Relaxed structures: Pb4SSeTe2

In Pb4SSeTe2, one S atom in 4 was replaced by Cl or As. All runs used one cell of 32 atoms, in which the atoms and the lattice relaxed.

Cl substituting for S in Pb4SSeTe2 (R3m), 1 in 4, relaxed in LDA (VASP):
{"group": "R3m", "cell": {"a": 8.796, "c": 42.318}, "sites": [["Cl", "3a", 0, 0, 0.128], ["Pb", "3a", 0, 0, 0.0006], ["Pb", "3a", 0, 0, 0.2433], ["Pb", "3a", 0, 0, 0.4977], ["Pb", "3a", 0, 0, 0.7576], ["Pb", "9b", 0.0043, 0.5021, 0.244], ["Pb", "9b", 0.0134, 0.5067, 0.4986], ["Pb", "9b", 0.1683, 0.3365, 0.3335], ["Pb", "9b", 0.1729, 0.3458, 0.0901], ["S", "9b", 0.167, 0.3339, 0.4611], ["Se", "3a", 0, 0, 0.8712], ["Se", "9b", 0.0008, 0.5004, 0.8708], ["Te", "3a", 0, 0, 0.3791], ["Te", "3a", 0, 0, 0.6225], ["Te", "9b", 0.0001, 0.5, 0.6224], ["Te", "9b", 0.1672, 0.3344, 0.7129]]}

As substituting for S in Pb4SSeTe2 (R3m), 1 in 4, relaxed in LDA (VASP):
{"group": "R3m", "cell": {"a": 8.68, "c": 42.98}, "sites": [["As", "3a", 0, 0, 0.6274], ["Pb", "3a", 0, 0, 0.2577], ["Pb", "3a", 0, 0, 0.5007], ["Pb", "3a", 0, 0, 0.7438], ["Pb", "3a", 0, 0, 0.9977], ["Pb", "9b", 0.0007, 0.5004, 0.5009], ["Pb", "9b", 0.0014, 0.5007, 0.2579], ["Pb", "9b", 0.167, 0.334, 0.0772], ["Pb", "9b", 0.1672, 0.3344, 0.3308], ["S", "9b", 0.1671, 0.3341, 0.9609], ["Se", "3a", 0, 0, 0.3722], ["Se", "9b", 0.1678, 0.3355, 0.7045], ["Te", "3a", 0, 0, 0.1224], ["Te", "3a", 0, 0, 0.8779], ["Te", "9b", 0.0009, 0.5004, 0.8789], ["Te", "9b", 0.1669, 0.3337, 0.4557]]}
